Magnetic moments of Li6Ti2CrF18 (P-3m1)

The starting structure is that of Na2TiF6 (P-3m1), with the Ti on one of its sites replaced by Cr, and Na replaced by Li.

VASP relaxed the atoms and the lattice in PBE+U, with PBE PAW potentials (Li_sv, F, Ti_pv, Cr_pv), a 520 eV cutoff, Gaussian smearing of 0.05 eV, U = 3.7 eV on Cr d and 3×3×5 k-points along the computed cell's own vectors. r2SCAN was run once at that geometry, with no U, from the same starting spins. Its potential for Cr has the 3p shell in the core. The spins are collinear and spin–orbit coupling is left out, so no moment has an orbital part. An atom's moment is the part within a sphere round it, so the atoms' moments needn't add up to the cell's. In a test, such moments on V to Ni lay typically 0.2 to 0.4 μB from measured ordered moments.

Computing times, on virtual CPUs of a shared Intel Xeon server
Method | k-points | Work | Runs | Total CPU time
PBE+U (VASP) | 3×3×5 | 1 cell of 27 atoms, relaxed | 2 | 51 min
r2SCAN (VASP) | 3×3×5 | 1 cell of 27 atoms, fixed geometry | 1 | 71 min
A total includes any relaxation, mostly from another method's geometry, and further runs for band edges, spin states, other properties or references, whose cells and meshes can differ.

The PBE+U formation energy is against the pure elements, each relaxed by the same method but with no U on Cr. It includes the fitted corrections of Wang et al. (2021) that the Materials Project uses: −0.462 eV for each F and −1.999 eV for each Cr. In a test on known compounds, such values lay typically 0.05 eV per atom from measured enthalpies, and over 0.18 in one case of ten. It doesn't show whether the crystal is stable against other compounds.

The crystal is trigonal, P-3m1 (No. 164), with a = 8.711 Å, c = 4.545 Å. These and the sites are of the conventional cell, and the computed one has 27 atoms.

Element | Site | Position | Spin moment in PBE+U (μB) | Spin moment in r2SCAN (μB)
Li | 6g | 0, 0.3431, 0 | 0.00 | 0.00
F | 6i | 0.1270, 0.5635, 0.2441 | 0.00 | 0.00
F | 6i | 0.4620, 0.2310, 0.2707 | 0.00 | 0.00
F | 6i | 0.1053, 0.2106, 0.2133 | 0.00 | 0.00
Ti | 2d | 1/3, 2/3, 0.4918 | 0.00 | 0.00
Cr | 1a | 0, 0, 0 | 2.00 | 1.96

Net spin moment of the 27-atom cell: PBE+U gives 2.00 μB, r2SCAN gives 2.00 μB
Formation energy: PBE+U gives −3.332 eV/atom
Volume: PBE+U gives 11.06 Å³ per atom

In PBE+U the state given has parallel spins, and a gap at the computed k-points. Its spins started with sizes of 0.6 μB on Ti and 4 μB on Cr. The crystal was relaxed from a start with parallel spins. No other order was tried, so the true one is left open. The relaxation kept the symmetry of the atoms and their starting spins. Any distortions of under 0.02 Å were then averaged out.